Crystal record: Ga5Al2As7 (Imm2)

Ga5Al2As7 was built from Ga5Al2N7 (Imm2; itself made from GaN by substitution) by replacing N by As.

Method
The geometry is from r2SCAN (VASP, 520 eV cutoff) under symmetry constraints. Single-point runs followed with the hybrid HSE06 (VASP). Values from PBEsol (VASP) follow a separate relaxation.

Computing times, on virtual CPUs of a shared Intel Xeon server
Method | k-points | One run
r2SCAN (VASP) | 7×7×7 | 3.8 min on 16 CPUs
PBEsol (VASP) | 7×7×7 | 3.2 min on 6 CPUs
HSE06 (VASP) | 4×4×4 | 39 min on 16 CPUs
One run is the wall time to compute the 14-atom cell from scratch, at fixed geometry with those k-points, plus any analysis of its bands, orbitals and charges, which differs between methods.

Properties
Property | r2SCAN | HSE06 | PBEsol
Band gap (eV) | 1.32 | 1.73 | 0.77
Formation energy (eV/atom) | −0.507 | n/a | −0.348
Volume per atom (Å³) | 22.81 | n/a | 22.78
Harmonic-mean electron mass (m_e) | 0.076 | n/a | 0.049
Harmonic-mean hole mass (m_e) | 0.19 | n/a | 0.13

In r2SCAN the gap is direct; the valence edge is mainly As p; the conduction edge is mainly As s and Ga s. MS0 in the program VASP has no result, as its relaxation didn't settle in 14 steps.

Experiment
The measured band gap is 1.81 eV (Liu et al., 2024; one of 2 reports; on samples of about this composition whose sites are disordered), while HSE06 gives 1.73 eV.

Stability
At 0 K, the machine-learned potential PET-OMat-S finds no imaginary vibration in a supercell of 56 atoms.

Structure
The crystal is orthorhombic, Imm2 (No. 44), with a = 4.012 Å, b = 28.070 Å, c = 5.670 Å. Its sites are As 4d (0, 0.2857, 0.250), 4d (0, 0.1429, 0.250), 4d (0, 0.4287, 0.251), 2a (0, 0, 0.250); Al 4d (0, 0.2143, 0.999); Ga 4d (0, 0.3575, 0.000), 4d (0, 0.0714, 0.001), 2b (0, 1/2, 0.000). Al has 4 As at 2.45 to 2.46 Å; Ga has 4 As at 2.45 to 2.46 Å.